Relaxed structures: NiSi2

In NiSi2, one Si atom in 16 was replaced by As, In or Sb. All runs used one cell of 24 atoms, in which the atoms and the lattice relaxed.

As substituting for Si in NiSi2 (Fm-3m), 1 in 16, relaxed in PBE:
{"group": "F-43m", "cell": {"a": 10.956}, "sites": [["As", "4d", 0.25, 0.25, 0.75], ["Ni", "16e", 0.1221, 0.1221, 0.6221], ["Ni", "16e", 0.1251, 0.1251, 0.1251], ["Si", "4a", 0, 0, 0], ["Si", "4b", 0, 0, 0.5], ["Si", "4c", 0.25, 0.25, 0.25], ["Si", "24f", 0, 0, 0.2502], ["Si", "24g", 0.0038, 0.25, 0.25]]}

In substituting for Si in NiSi2 (Fm-3m), 1 in 16, relaxed in PBE:
{"group": "F-43m", "cell": {"a": 10.994}, "sites": [["In", "4d", 0.25, 0.25, 0.75], ["Ni", "16e", 0.1191, 0.1191, 0.6191], ["Ni", "16e", 0.1251, 0.1251, 0.1251], ["Si", "4a", 0, 0, 0], ["Si", "4b", 0, 0, 0.5], ["Si", "4c", 0.25, 0.25, 0.25], ["Si", "24f", 0, 0, 0.2506], ["Si", "24g", 0.0032, 0.25, 0.25]]}

Sb substituting for Si in NiSi2 (Fm-3m), 1 in 16, relaxed in PBE:
{"group": "F-43m", "cell": {"a": 11.047}, "sites": [["Ni", "16e", 0.12, 0.12, 0.62], ["Ni", "16e", 0.1248, 0.1248, 0.1248], ["Sb", "4d", 0.25, 0.25, 0.75], ["Si", "4a", 0, 0, 0], ["Si", "4b", 0, 0, 0.5], ["Si", "4c", 0.25, 0.25, 0.25], ["Si", "24f", 0, 0, 0.2501], ["Si", "24g", 0.0074, 0.25, 0.25]]}
